Tetragonal Pt4AgZnIn2 from first principles

This crystal was derived from Pt4AgCuIn2 (P4/mmm; itself made from Pt2CuIn by substitution) by replacing Cu by Zn.

How was it computed?
LDA: plane-wave DFT (Quantum ESPRESSO), gave the structure
PET-OMat-S: machine-learned potential, relaxed for itself

Computing times, on virtual CPUs of a shared server
Method | k-points | One run
LDA (Quantum ESPRESSO) | 10×10×5 | 3.3 min on 8 CPUs
revTPSS (VASP) | 10×10×5 | not given
PET-OMat-S | n/a | under 1 s on 1 CPU
One run is the wall time to compute the 8-atom cell from scratch, at fixed geometry with those k-points, plus any analysis of its bands, orbitals and charges, which differs between methods.

The density of states is a broadened average over interpolated bands, and can be 20% or more from the value at the Fermi level itself.

What does the calculation predict?
Method | Formation energy (eV/atom) | Volume per atom (Å³) | Bulk modulus (GPa) | Density of states at E_F (states/eV per atom)
LDA | −0.420 | 15.55 | n/a | 0.23
PET-OMat-S | −0.398 | 16.74 | 153 | n/a

It has no band gap in LDA.

What is known of its stability?
At 0 K, PET-OMat-S finds no imaginary vibration in a supercell of 32 atoms.

Where are the atoms?
The crystal is tetragonal (P4/mmm). Its primitive cell in POSCAR format:
Pt4AgZnIn2
1.0
2.8708 0 2.8708
2.8708 0 -2.8708
0 7.5459 0
Zn Ag In Pt
1 1 2 4
Direct
0 0 0.5
0 0 0
0.5 0.5 0
0.5 0.5 0.5
0 0.5 0.2608
0.5 0 0.2608
0 0.5 0.7392
0.5 0 0.7392